Relaxed structures: Zr3Ti3C2N4

A uniaxial stress strained Zr3Ti3C2N4 along [010]. Positive strain is tensile. Indices refer to the conventional cell of the ordered crystal (Pmm2). The atoms and the rest of the lattice relaxed, so that the only stress is the imposed one.

Zr3Ti3C2N4 (Pmm2), relaxed in PBEsol (Quantum ESPRESSO):
{"group": "Pmm2", "cell": {"a": 3.126, "b": 4.442, "c": 9.388}, "sites": [["C", "1b", 0, 0.5, 0.3468], ["C", "1b", 0, 0.5, 0.9886], ["N", "1b", 0, 0.5, 0.665], ["N", "1c", 0.5, 0, 0.1757], ["N", "1c", 0.5, 0, 0.4926], ["N", "1c", 0.5, 0, 0.8296], ["Ti", "1a", 0, 0, 0.3395], ["Ti", "1d", 0.5, 0.5, 0.4977], ["Ti", "1d", 0.5, 0.5, 0.8328], ["Zr", "1a", 0, 0, 0.6614], ["Zr", "1a", 0, 0, 0.9984], ["Zr", "1d", 0.5, 0.5, 0.1718]]}

Zr3Ti3C2N4 (Pmm2), -2.4% uniaxial strain along [010], relaxed in r2SCAN (VASP):
{"group": "Pmm2", "cell": {"a": 3.168, "b": 4.37, "c": 9.528}, "sites": [["C", "1b", 0, 0.5, 0.3465], ["C", "1b", 0, 0.5, 0.9882], ["N", "1b", 0, 0.5, 0.6648], ["N", "1c", 0.5, 0, 0.1747], ["N", "1c", 0.5, 0, 0.4937], ["N", "1c", 0.5, 0, 0.8294], ["Ti", "1a", 0, 0, 0.3412], ["Ti", "1d", 0.5, 0.5, 0.4944], ["Ti", "1d", 0.5, 0.5, 0.8357], ["Zr", "1a", 0, 0, 0.6617], ["Zr", "1a", 0, 0, 0.9974], ["Zr", "1d", 0.5, 0.5, 0.1723]]}

Zr3Ti3C2N4 (Pmm2), -2.4% uniaxial strain along [010], relaxed in PBEsol (Quantum ESPRESSO):
{"group": "Pmm2", "cell": {"a": 3.139, "b": 4.335, "c": 9.44}, "sites": [["C", "1b", 0, 0.5, 0.3466], ["C", "1b", 0, 0.5, 0.9882], ["N", "1b", 0, 0.5, 0.6648], ["N", "1c", 0.5, 0, 0.1754], ["N", "1c", 0.5, 0, 0.493], ["N", "1c", 0.5, 0, 0.8297], ["Ti", "1a", 0, 0, 0.3405], ["Ti", "1d", 0.5, 0.5, 0.4962], ["Ti", "1d", 0.5, 0.5, 0.8338], ["Zr", "1a", 0, 0, 0.6617], ["Zr", "1a", 0, 0, 0.9977], ["Zr", "1d", 0.5, 0.5, 0.1722]]}

Zr3Ti3C2N4 (Pmm2), -1.2% uniaxial strain along [010], relaxed in r2SCAN (VASP):
{"group": "Pmm2", "cell": {"a": 3.16, "b": 4.424, "c": 9.5}, "sites": [["C", "1b", 0, 0.5, 0.3466], ["C", "1b", 0, 0.5, 0.9885], ["N", "1b", 0, 0.5, 0.6649], ["N", "1c", 0.5, 0, 0.1748], ["N", "1c", 0.5, 0, 0.4935], ["N", "1c", 0.5, 0, 0.8295], ["Ti", "1a", 0, 0, 0.3407], ["Ti", "1d", 0.5, 0.5, 0.4951], ["Ti", "1d", 0.5, 0.5, 0.8352], ["Zr", "1a", 0, 0, 0.6615], ["Zr", "1a", 0, 0, 0.9977], ["Zr", "1d", 0.5, 0.5, 0.172]]}

Zr3Ti3C2N4 (Pmm2), -1.2% uniaxial strain along [010], relaxed in PBEsol (Quantum ESPRESSO):
{"group": "Pmm2", "cell": {"a": 3.133, "b": 4.388, "c": 9.413}, "sites": [["C", "1b", 0, 0.5, 0.3467], ["C", "1b", 0, 0.5, 0.9885], ["N", "1b", 0, 0.5, 0.6649], ["N", "1c", 0.5, 0, 0.1756], ["N", "1c", 0.5, 0, 0.4928], ["N", "1c", 0.5, 0, 0.8297], ["Ti", "1a", 0, 0, 0.34], ["Ti", "1d", 0.5, 0.5, 0.497], ["Ti", "1d", 0.5, 0.5, 0.8333], ["Zr", "1a", 0, 0, 0.6616], ["Zr", "1a", 0, 0, 0.998], ["Zr", "1d", 0.5, 0.5, 0.172]]}

Zr3Ti3C2N4 (Pmm2), +1.2% uniaxial strain along [010], relaxed in r2SCAN (VASP):
{"group": "Pmm2", "cell": {"a": 3.147, "b": 4.531, "c": 9.45}, "sites": [["C", "1b", 0, 0.5, 0.3467], ["C", "1b", 0, 0.5, 0.9888], ["N", "1b", 0, 0.5, 0.6651], ["N", "1c", 0.5, 0, 0.1751], ["N", "1c", 0.5, 0, 0.4931], ["N", "1c", 0.5, 0, 0.8295], ["Ti", "1a", 0, 0, 0.3396], ["Ti", "1d", 0.5, 0.5, 0.4966], ["Ti", "1d", 0.5, 0.5, 0.8342], ["Zr", "1a", 0, 0, 0.6613], ["Zr", "1a", 0, 0, 0.9983], ["Zr", "1d", 0.5, 0.5, 0.1717]]}

Zr3Ti3C2N4 (Pmm2), +1.2% uniaxial strain along [010], relaxed in PBEsol (Quantum ESPRESSO):
{"group": "Pmm2", "cell": {"a": 3.12, "b": 4.495, "c": 9.367}, "sites": [["C", "1b", 0, 0.5, 0.3468], ["C", "1b", 0, 0.5, 0.9888], ["N", "1b", 0, 0.5, 0.6651], ["N", "1c", 0.5, 0, 0.1758], ["N", "1c", 0.5, 0, 0.4924], ["N", "1c", 0.5, 0, 0.8296], ["Ti", "1a", 0, 0, 0.339], ["Ti", "1d", 0.5, 0.5, 0.4984], ["Ti", "1d", 0.5, 0.5, 0.8324], ["Zr", "1a", 0, 0, 0.6613], ["Zr", "1a", 0, 0, 0.9986], ["Zr", "1d", 0.5, 0.5, 0.1717]]}

Zr3Ti3C2N4 (Pmm2), +2.4% uniaxial strain along [010], relaxed in r2SCAN (VASP):
{"group": "Pmm2", "cell": {"a": 3.14, "b": 4.585, "c": 9.428}, "sites": [["C", "1b", 0, 0.5, 0.3468], ["C", "1b", 0, 0.5, 0.9889], ["N", "1b", 0, 0.5, 0.6652], ["N", "1c", 0.5, 0, 0.1753], ["N", "1c", 0.5, 0, 0.493], ["N", "1c", 0.5, 0, 0.8295], ["Ti", "1a", 0, 0, 0.339], ["Ti", "1d", 0.5, 0.5, 0.4973], ["Ti", "1d", 0.5, 0.5, 0.8337], ["Zr", "1a", 0, 0, 0.6612], ["Zr", "1a", 0, 0, 0.9987], ["Zr", "1d", 0.5, 0.5, 0.1715]]}

Zr3Ti3C2N4 (Pmm2), +2.4% uniaxial strain along [010], relaxed in PBEsol (Quantum ESPRESSO):
{"group": "Pmm2", "cell": {"a": 3.114, "b": 4.548, "c": 9.348}, "sites": [["C", "1b", 0, 0.5, 0.3469], ["C", "1b", 0, 0.5, 0.9889], ["N", "1b", 0, 0.5, 0.6652], ["N", "1c", 0.5, 0, 0.1759], ["N", "1c", 0.5, 0, 0.4923], ["N", "1c", 0.5, 0, 0.8297], ["Ti", "1a", 0, 0, 0.3385], ["Ti", "1d", 0.5, 0.5, 0.499], ["Ti", "1d", 0.5, 0.5, 0.832], ["Zr", "1a", 0, 0, 0.6612], ["Zr", "1a", 0, 0, 0.9989], ["Zr", "1d", 0.5, 0.5, 0.1715]]}

Zr3Ti3C2N4 (Pmm2), +2.4% uniaxial strain along [010], other dimensions held, relaxed in r2SCAN (VASP):
{"group": "Pmm2", "cell": {"a": 3.153, "b": 4.585, "c": 9.474}, "sites": [["C", "1b", 0, 0.5, 0.3467], ["C", "1b", 0, 0.5, 0.9889], ["N", "1b", 0, 0.5, 0.6651], ["N", "1c", 0.5, 0, 0.175], ["N", "1c", 0.5, 0, 0.4932], ["N", "1c", 0.5, 0, 0.8295], ["Ti", "1a", 0, 0, 0.3394], ["Ti", "1d", 0.5, 0.5, 0.4967], ["Ti", "1d", 0.5, 0.5, 0.8342], ["Zr", "1a", 0, 0, 0.6613], ["Zr", "1a", 0, 0, 0.9984], ["Zr", "1d", 0.5, 0.5, 0.1716]]}

Zr3Ti3C2N4 (Pmm2), +2.4% uniaxial strain along [010], other dimensions held, relaxed in PBEsol (Quantum ESPRESSO):
{"group": "Pmm2", "cell": {"a": 3.126, "b": 4.548, "c": 9.388}, "sites": [["C", "1b", 0, 0.5, 0.3468], ["C", "1b", 0, 0.5, 0.9889], ["N", "1b", 0, 0.5, 0.6651], ["N", "1c", 0.5, 0, 0.1757], ["N", "1c", 0.5, 0, 0.4925], ["N", "1c", 0.5, 0, 0.8297], ["Ti", "1a", 0, 0, 0.3388], ["Ti", "1d", 0.5, 0.5, 0.4986], ["Ti", "1d", 0.5, 0.5, 0.8324], ["Zr", "1a", 0, 0, 0.6613], ["Zr", "1a", 0, 0, 0.9988], ["Zr", "1d", 0.5, 0.5, 0.1716]]}
